Relaxed structures: Cu3NbS4

In Cu3NbS4, every Cu atom was replaced by Li or Ag. Each began in the structure of Cu3NbS4, and the atoms and the lattice relaxed within its symmetry.

Cu3NbS4 (P-43m), relaxed in PBE (GPAW):
{"group": "P-43m", "cell": {"a": 5.552}, "sites": [["Cu", "3d", 0, 0, 0.5], ["Nb", "1a", 0, 0, 0], ["S", "4e", 0.2412, 0.2412, 0.2412]]}

Li3NbS4 (P-43m), relaxed in PBE (GPAW):
{"group": "P-43m", "cell": {"a": 6.109}, "sites": [["Li", "3d", 0, 0, 0.5], ["Nb", "1a", 0, 0, 0], ["S", "4e", 0.2153, 0.2153, 0.2153]]}

Ag3NbS4 (P-43m), relaxed in PBE (GPAW):
{"group": "P-43m", "cell": {"a": 6.087}, "sites": [["Ag", "3d", 0, 0, 0.5], ["Nb", "1a", 0, 0, 0], ["S", "4e", 0.2225, 0.2225, 0.2225]]}
